Relaxed structures: FeMn3Ni3

A uniaxial stress strained FeMn3Ni3 along [0001]. Positive strain is tensile. The atoms and the rest of the lattice relaxed, so that the only stress is the imposed one.

FeMn3Ni3 (R3m), relaxed in r2SCAN (VASP):
{"group": "R3m", "cell": {"a": 2.442, "c": 42.079}, "sites": [["Fe", "3a", 0, 0, 0.5729], ["Mn", "3a", 0, 0, 0.1418], ["Mn", "3a", 0, 0, 0.2842], ["Mn", "3a", 0, 0, 0.4298], ["Ni", "3a", 0, 0, 0.7146], ["Ni", "3a", 0, 0, 0.8574], ["Ni", "3a", 0, 0, 0.9993]]}

FeMn3Ni3 (R3m), -1.6% uniaxial strain along [0001], relaxed in r2SCAN (VASP):
{"group": "R3m", "cell": {"a": 2.45, "c": 41.406}, "sites": [["Fe", "3a", 0, 0, 0.4272], ["Mn", "3a", 0, 0, 0.5704], ["Mn", "3a", 0, 0, 0.7156], ["Mn", "3a", 0, 0, 0.8581], ["Ni", "3a", 0, 0, 0.0006], ["Ni", "3a", 0, 0, 0.1426], ["Ni", "3a", 0, 0, 0.2855]]}

FeMn3Ni3 (R3m), -1.6% uniaxial strain along [0001], relaxed in PBEsol (VASP):
{"group": "R3m", "cell": {"a": 2.443, "c": 41.261}, "sites": [["Fe", "3a", 0, 0, 0.5728], ["Mn", "3a", 0, 0, 0.1419], ["Mn", "3a", 0, 0, 0.2844], ["Mn", "3a", 0, 0, 0.4296], ["Ni", "3a", 0, 0, 0.7145], ["Ni", "3a", 0, 0, 0.8574], ["Ni", "3a", 0, 0, 0.9994]]}

FeMn3Ni3 (R3m), -0.8% uniaxial strain along [0001], relaxed in r2SCAN (VASP):
{"group": "R3m", "cell": {"a": 2.446, "c": 41.742}, "sites": [["Fe", "3a", 0, 0, 0.4271], ["Mn", "3a", 0, 0, 0.5703], ["Mn", "3a", 0, 0, 0.7157], ["Mn", "3a", 0, 0, 0.8581], ["Ni", "3a", 0, 0, 0.0006], ["Ni", "3a", 0, 0, 0.1426], ["Ni", "3a", 0, 0, 0.2855]]}

FeMn3Ni3 (R3m), -0.8% uniaxial strain along [0001], relaxed in PBEsol (VASP):
{"group": "R3m", "cell": {"a": 2.439, "c": 41.596}, "sites": [["Fe", "3a", 0, 0, 0.5729], ["Mn", "3a", 0, 0, 0.1419], ["Mn", "3a", 0, 0, 0.2844], ["Mn", "3a", 0, 0, 0.4296], ["Ni", "3a", 0, 0, 0.7146], ["Ni", "3a", 0, 0, 0.8574], ["Ni", "3a", 0, 0, 0.9993]]}

FeMn3Ni3 (R3m), +0.8% uniaxial strain along [0001], relaxed in r2SCAN (VASP):
{"group": "R3m", "cell": {"a": 2.438, "c": 42.416}, "sites": [["Fe", "3a", 0, 0, 0.573], ["Mn", "3a", 0, 0, 0.1418], ["Mn", "3a", 0, 0, 0.2842], ["Mn", "3a", 0, 0, 0.4298], ["Ni", "3a", 0, 0, 0.7146], ["Ni", "3a", 0, 0, 0.8574], ["Ni", "3a", 0, 0, 0.9993]]}

FeMn3Ni3 (R3m), +0.8% uniaxial strain along [0001], relaxed in PBEsol (VASP):
{"group": "R3m", "cell": {"a": 2.431, "c": 42.267}, "sites": [["Fe", "3a", 0, 0, 0.4271], ["Mn", "3a", 0, 0, 0.5702], ["Mn", "3a", 0, 0, 0.7158], ["Mn", "3a", 0, 0, 0.8582], ["Ni", "3a", 0, 0, 0.0008], ["Ni", "3a", 0, 0, 0.1426], ["Ni", "3a", 0, 0, 0.2854]]}

FeMn3Ni3 (R3m), +1.6% uniaxial strain along [0001], relaxed in r2SCAN (VASP):
{"group": "R3m", "cell": {"a": 2.435, "c": 42.752}, "sites": [["Fe", "3a", 0, 0, 0.573], ["Mn", "3a", 0, 0, 0.1418], ["Mn", "3a", 0, 0, 0.2841], ["Mn", "3a", 0, 0, 0.4299], ["Ni", "3a", 0, 0, 0.7147], ["Ni", "3a", 0, 0, 0.8574], ["Ni", "3a", 0, 0, 0.9992]]}

FeMn3Ni3 (R3m), +1.6% uniaxial strain along [0001], relaxed in PBEsol (VASP):
{"group": "R3m", "cell": {"a": 2.428, "c": 42.603}, "sites": [["Fe", "3a", 0, 0, 0.573], ["Mn", "3a", 0, 0, 0.1418], ["Mn", "3a", 0, 0, 0.2841], ["Mn", "3a", 0, 0, 0.4298], ["Ni", "3a", 0, 0, 0.7147], ["Ni", "3a", 0, 0, 0.8574], ["Ni", "3a", 0, 0, 0.9992]]}

FeMn3Ni3 (R3m), +1.6% uniaxial strain along [0001], other dimensions held, relaxed in r2SCAN (VASP):
{"group": "R3m", "cell": {"a": 2.442, "c": 42.752}, "sites": [["Fe", "3a", 0, 0, 0.427], ["Mn", "3a", 0, 0, 0.5701], ["Mn", "3a", 0, 0, 0.7159], ["Mn", "3a", 0, 0, 0.8583], ["Ni", "3a", 0, 0, 0.0008], ["Ni", "3a", 0, 0, 0.1426], ["Ni", "3a", 0, 0, 0.2853]]}

FeMn3Ni3 (R3m), +1.6% uniaxial strain along [0001], other dimensions held, relaxed in PBEsol (VASP):
{"group": "R3m", "cell": {"a": 2.435, "c": 42.603}, "sites": [["Fe", "3a", 0, 0, 0.427], ["Mn", "3a", 0, 0, 0.5701], ["Mn", "3a", 0, 0, 0.7159], ["Mn", "3a", 0, 0, 0.8582], ["Ni", "3a", 0, 0, 0.0008], ["Ni", "3a", 0, 0, 0.1426], ["Ni", "3a", 0, 0, 0.2853]]}
